Computed properties of Hf4TiCN4 (R3m)

The starting structure is that of HfN (Fm-3m), with 1/5 of the Hf replaced by Ti and 1/5 of the N replaced by C in one ordered arrangement.

Method
Structure relaxed by PBE in the program VASP. Relaxed separately: the machine-learned potential SevenNet-0.

Computing times, on virtual CPUs of a shared server
Method | k-points | One run
PBE (VASP) | 10×10×10 | 3.1 min on 4 CPUs
SevenNet-0 | n/a | under 1 s on 1 CPU
One run is the wall time to compute the 10-atom cell from scratch, at fixed geometry with those k-points, plus any analysis of its bands, orbitals and charges, which differs between methods.

The formation energy's elemental references include diamond-cubic C. The density of states is a broadened average over interpolated bands, and can be 20% or more from the value at the Fermi level itself.

Properties
Method | Formation energy (eV/atom) | Volume per atom (Å³) | Bulk modulus (GPa) | Density of states at E_F (states/eV per atom)
PBE | −1.604 | 11.45 | n/a | 0.31
SevenNet-0 | −1.642 | 11.40 | 264 | n/a

It has no band gap in PBE, and the states at the Fermi level are mainly Hf d and Ti d.

Stability
At 0 K, SevenNet-0 finds no imaginary vibration in a supercell of 40 atoms.

Structure
The crystal is trigonal (R3m). Its primitive cell in POSCAR format:
Hf4TiCN4
1.0
-1.5959 0 2.7642
1.5959 0 2.7642
-1.5959 12.9734 -0.9214
C N Ti Hf
1 4 1 4
Direct
0.2974 0.4051 0.1077
0.9005 0.199 0.2985
0.5015 0.9969 0.4954
0.1001 0.7999 0.6998
0.7 0.6 0.9
0.6005 0.7991 0.1986
0.9972 0.0056 0.0084
0.2022 0.5956 0.3934
0.8005 0.399 0.5985
0.4001 0.1998 0.7996